Relaxed structures: Rb2K2BeAs2

The outermost plane of Be on both faces of a (11-20) film of Rb2K2BeAs2 was replaced by Mg, Fe or Zn. The film has 21 atoms in its cell. They relaxed, at the in-plane lattice that an earlier step gave it.

A (11-20) film of Rb2K2BeAs2, about 8 Å thick (on the ordered crystal's own axes), relaxed in PBEsol:
21
Lattice="9.4611 -0.0003 0 -3.4182 9.2381 0 0 0 18.6871" pbc="T T F"
Rb 2.679 2.731 6.342
Rb 3.364 6.507 6.342
Be -1.709 4.619 6.501
K 7.759 1.556 6.619
As 5.735 4.105 6.585
As 0.308 5.133 6.585
K -1.716 7.682 6.619
Be 0 0 9.344
As 2.003 0.557 9.344
Rb 5.09 2.061 9.344
K -0.015 3.42 9.344
K 6.058 5.818 9.344
Rb 0.953 7.177 9.344
As 4.04 8.681 9.344
K 7.759 1.556 12.068
As 5.735 4.105 12.102
As 0.308 5.133 12.102
K -1.716 7.682 12.068
Be -1.709 4.619 12.186
Rb 2.679 2.731 12.345
Rb 3.364 6.507 12.345

A (11-20) film of Rb2K2BeAs2, about 8 Å thick (on the ordered crystal's own axes), with Mg for the outermost Be, relaxed in PBEsol:
21
Lattice="9.4611 -0.0003 0 -3.4182 9.2381 0 0 0 19.0084" pbc="T T F"
Mg -1.709 4.619 6.181
Rb 2.401 2.792 6.321
Rb 3.642 6.446 6.321
As 5.538 3.709 6.699
As 0.505 5.529 6.699
K 7.503 1.19 6.904
K -1.46 8.048 6.904
Be 0 0 9.504
As 1.903 0.815 9.504
Rb 4.974 1.939 9.504
K 0.088 3.659 9.504
K 5.954 5.579 9.504
Rb 1.069 7.299 9.504
As 4.14 8.423 9.504
K 7.503 1.19 12.105
K -1.46 8.048 12.105
As 5.538 3.709 12.309
As 0.505 5.529 12.309
Rb 2.401 2.792 12.688
Rb 3.642 6.446 12.688
Mg -1.709 4.619 12.827

A (11-20) film of Rb2K2BeAs2, about 8 Å thick (on the ordered crystal's own axes), with Fe for the outermost Be, spin-polarized, relaxed in PBEsol:
21
Lattice="9.4611 -0.0003 0 -3.4182 9.2381 0 0 0 19.0084" pbc="T T F"
Fe -1.709 4.619 6.223
Rb 2.51 2.748 6.517
Rb 3.533 6.49 6.517
K 7.689 1.381 6.792
As 5.683 3.91 6.818
As 0.36 5.328 6.818
K -1.647 7.857 6.792
Be 0 0 9.504
As 1.955 0.678 9.504
Rb 5.047 1.941 9.504
K -0.145 3.478 9.504
K 6.188 5.76 9.504
Rb 0.996 7.297 9.504
As 4.088 8.56 9.504
K 7.689 1.381 12.216
As 5.683 3.91 12.19
As 0.36 5.328 12.19
K -1.647 7.857 12.216
Rb 2.51 2.748 12.491
Rb 3.533 6.49 12.491
Fe -1.709 4.619 12.786

A (11-20) film of Rb2K2BeAs2, about 8 Å thick (on the ordered crystal's own axes), with Zn for the outermost Be, relaxed in PBEsol:
21
Lattice="9.4611 -0.0003 0 -3.4182 9.2381 0 0 0 19.0084" pbc="T T F"
Rb 2.543 2.728 6.376
Rb 3.5 6.51 6.376
Zn -1.709 4.619 6.557
As 5.587 3.896 6.713
As 0.455 5.341 6.713
K 7.635 1.401 6.853
K -1.592 7.837 6.853
Be 0 0 9.504
As 1.965 0.661 9.504
Rb 5.022 1.978 9.504
K 0.122 3.547 9.504
K 5.921 5.691 9.504
Rb 1.021 7.26 9.504
As 4.078 8.577 9.504
K 7.635 1.401 12.155
K -1.592 7.837 12.155
As 5.587 3.896 12.295
As 0.455 5.341 12.295
Zn -1.709 4.619 12.452
Rb 2.543 2.728 12.632
Rb 3.5 6.51 12.632
